Relaxed structures: K2CuBiBr6

Hydrostatic pressure was applied to K2CuBiBr6. The atoms and the lattice relaxed at each pressure.

K2CuBiBr6 (Fm-3m), at 1 GPa, relaxed in PBE (GPAW):
{"group": "Fm-3m", "cell": {"a": 10.923}, "sites": [["Bi", "4a", 0, 0, 0], ["Br", "24e", 0, 0, 0.2612], ["Cu", "4b", 0, 0, 0.5], ["K", "8c", 0.25, 0.25, 0.25]]}

K2CuBiBr6 (Fm-3m), at 2 GPa, relaxed in PBE (GPAW):
{"group": "Fm-3m", "cell": {"a": 10.811}, "sites": [["Bi", "4a", 0, 0, 0], ["Br", "24e", 0, 0, 0.2617], ["Cu", "4b", 0, 0, 0.5], ["K", "8c", 0.25, 0.25, 0.25]]}

K2CuBiBr6 (Fm-3m), at 4 GPa, relaxed in PBE (GPAW):
{"group": "Fm-3m", "cell": {"a": 10.629}, "sites": [["Bi", "4a", 0, 0, 0], ["Br", "24e", 0, 0, 0.2624], ["Cu", "4b", 0, 0, 0.5], ["K", "8c", 0.25, 0.25, 0.25]]}
